Si6SnGe5 (P31m)

This crystal was derived from SiGe (P-6m2; itself made from Ge by substitution) by replacing 16.7% of the Ge by Sn in an ordered pattern.

We optimised the atoms and lattice with plane-wave r2SCAN in our DFT code, keeping the symmetry. We then ran the hybrid PBE0 (VASP) on the result. For comparison we relaxed it with the machine-learned potential PET-OMat-S.

Computing times, on virtual CPUs of a shared Intel Xeon (Granite Rapids) server
Method | k-points | One run
r2SCAN (our DFT code) | 4×5×5 | 2.3 min on 1 CPU
r2SCAN (VASP) | 4×5×5 | not given
PBE0 (VASP) | 2×3×3 | not given
PET-OMat-S | n/a | under 1 s on 1 CPU
One run is the wall time to compute the 12-atom cell from scratch, at fixed geometry with those k-points, plus any analysis of its bands, orbitals and charges, which differs between methods.

The PBE0 k-mesh misses a band edge, which was reached by a step of 0.38 eV along the r2SCAN bands.

The crystal is trigonal (P31m). Its primitive cell in extended XYZ format, in Å:
12
Lattice="0 0 6.5408 0 6.8599 0 -5.9409 3.43 0" pbc="T T T"
Si -3.932 4.557 5.341
Si 0 4.606 5.341
Si -2.009 7.987 5.341
Si -3.847 4.507 1.167
Si 0 4.705 1.167
Si -2.094 7.937 1.167
Sn 0 2.287 2.032
Ge -1.98 5.717 2.018
Ge -3.961 2.287 2.018
Ge 0 2.287 4.658
Ge -1.98 5.717 4.496
Ge -3.961 2.287 4.496

Method | Band gap (eV) | Formation energy (eV/atom) | Volume per atom (Å³) | Bulk modulus (GPa)
r2SCAN | 0.49 | 0.054 | 22.21 | 80
PBE0 | 1.55 | n/a | n/a | n/a
PET-OMat-S | n/a | 0.053 | 22.85 | 68

In r2SCAN the gap is indirect; the valence edge is mainly Si p and Ge p; the conduction edge is mainly Si p and Ge s.

At 0 K, r2SCAN finds no imaginary vibration at the zone centre. In r2SCAN it is unstable against its elements.